Crystal record: Zr2CoGa8 (P4/mmm)

The starting structure is that of Sc2NiGa8 (P4/mmm), with Ni replaced by Co, and Sc replaced by Zr.

VASP relaxed the atoms and the lattice in PBE, with PBE PAW potentials (Co, Ga_d, Zr_sv), a 520 eV cutoff, Gaussian smearing of 0.1 eV and 7×7×3 k-points along the computed cell's own vectors. The spins are collinear and spin–orbit coupling is left out, so no moment has an orbital part. An atom's moment is the part within a sphere round it, so the atoms' moments needn't add up to the cell's.

Computing times, on virtual CPUs of a shared server
Method | k-points | Work | Runs | Total CPU time
PBE (VASP) | 7×7×3 | 1 cell of 11 atoms, relaxed | 6 | 4.8 h
A total includes any relaxation, mostly from another method's geometry, and further runs for band edges, spin states, other properties or references, whose cells and meshes can differ.

The PBE formation energy is against the pure elements, each relaxed by the same method, and has no fitted corrections. In a test on known compounds, such values lay typically 0.05 eV per atom from measured enthalpies, and over 0.18 in one case of ten. It doesn't show whether the crystal is stable against other compounds.

The crystal is tetragonal, P4/mmm (No. 123), with a = 4.146 Å, c = 10.735 Å. These and the sites are of the conventional cell, and the computed one has 11 atoms.

Element | Site | Position | Spin moment in PBE (μB)
Co | 1a | 0, 0, 0 | 0.00
Ga | 4i | 0, 1/2, 0.1212 | 0.00
Ga | 2e | 0, 1/2, 1/2 | 0.00
Ga | 2h | 1/2, 1/2, 0.3081 | 0.00
Zr | 2g | 0, 0, 0.3103 | 0.00

Property | Method and value
Net spin moment of the 11-atom cell | PBE gives 0.00 μB
Formation energy | PBE gives −0.437 eV/atom
Volume | PBE gives 16.78 Å³ per atom

In PBE the state given has no atom with a moment of 0.1 μB or more, and no gap or one of under 0.1 eV. Its spins started with sizes of 2.5 μB on Co. The crystal was first relaxed from a start with parallel spins, and two other patterns of signs were then tried at that geometry. Both ended with much the same moments as the first. An order that wasn't tried may lie lower. The relaxation kept the symmetry of the atoms and their starting spins. Any distortions of under 0.02 Å were then averaged out.